Orthorhombic Cs6Gd4Hg12Tl from first principles

The starting structure is that of Cs6Na4Tl13 (Im-3), with Na replaced by Gd, and the Tl on one of its sites replaced by Hg.

VASP relaxed the atoms and the lattice in PBE+U, with PBE PAW potentials (Cs_sv, Gd, Hg, Tl_d), a 520 eV cutoff, Gaussian smearing of 0.1 eV, U = 6 eV on Gd f and 3×3×3 k-points along the computed cell's own vectors. The spins are collinear and spin–orbit coupling is left out, so no moment has an orbital part. An atom's moment is the part within a sphere round it, so the atoms' moments needn't add up to the cell's. In a test, a search of spin orders like the one below ended with antiparallel spins for three in four known antiferromagnets, and with parallel ones for seven in eight ferromagnets.

Computing times, on virtual CPUs of a shared server
Method | k-points | Work | Runs | Total CPU time
PBE+U (VASP) | 3×3×3 | 1 cell of 23 atoms, relaxed | 7 | 31 h
A total includes any relaxation, mostly from another method's geometry, and further runs for band edges, spin states, other properties or references, whose cells and meshes can differ.

The relaxed crystal lies within 0.1 Å of the higher symmetry Im-3. In a test of crystals so near a higher symmetry, about one in twenty had stopped over 1 meV per atom short of its minimum. The PBE+U formation energy is against the pure elements, each relaxed by the same method, and has no fitted corrections. In a test on known compounds, such values lay typically 0.05 eV per atom from measured enthalpies, and over 0.18 in one case of ten. It doesn't show whether the crystal is stable against other compounds.

The crystal is orthorhombic (Immm). Its 23-atom cell in fractional coordinates:
a, b, c = 10.269, 10.269, 10.269 Å; α, β, γ = 109.45°, 109.39°, 109.58°
Cs 0.8385 0.3385 0.5
Cs 0.1615 0.6615 0.5
Cs 0.3387 0.5 0.8387
Cs 0.6613 0.5 0.1613
Cs 0.5 0.8386 0.3386
Cs 0.5 0.1614 0.6614
Gd 0.5 0.5 0.5
Gd 0.5 0 0
Gd 0 0.5 0
Gd 0 0 0.5
Hg 0.8423 0.7666 0.6089
Hg 0.1577 0.2334 0.3911
Hg 0.1577 0.7666 0.9243
Hg 0.8423 0.2334 0.0757
Hg 0.7682 0.6089 0.8407
Hg 0.2318 0.3911 0.1593
Hg 0.7682 0.9275 0.1593
Hg 0.2318 0.0725 0.8407
Hg 0.6077 0.8411 0.7666
Hg 0.3923 0.1589 0.2334
Hg 0.0745 0.8411 0.2334
Hg 0.9255 0.1589 0.7666
Tl 0 0 0

Spin moments in μB, in the same order of atoms:
PBE+U: 0.00 0.00 0.00 0.00 0.00 0.00 7.06 7.06 −7.06 −7.06 0.00 0.00 0.00 0.00 0.00 0.00 0.00 0.00 0.01 0.01 −0.01 −0.01 0.00

Net spin moment of the 23-atom cell: PBE+U gives 0.00 μB
Formation energy: PBE+U gives −0.136 eV/atom
Volume: PBE+U gives 36.24 Å³ per atom

In PBE+U the state given has antiparallel spins that cancel, and no gap or one of under 0.1 eV. Its spins started with sizes of 7 μB on Gd. The crystal was first relaxed from a start with parallel spins, and two other patterns of signs were then tried at that geometry. The lower lay 14 meV per atom of Gd below the first state, so it was relaxed in its turn and is the one given. The first had parallel spins, with a net moment of 31.27 μB for this cell. An order that wasn't tried may lie lower. The relaxation kept the symmetry of the atoms and their starting spins. Any distortions of under 0.02 Å were then averaged out. The crystal started in the space group Im-3 and ended in Immm. That change may belong to this one state at 0 K, and need not be seen in a sample.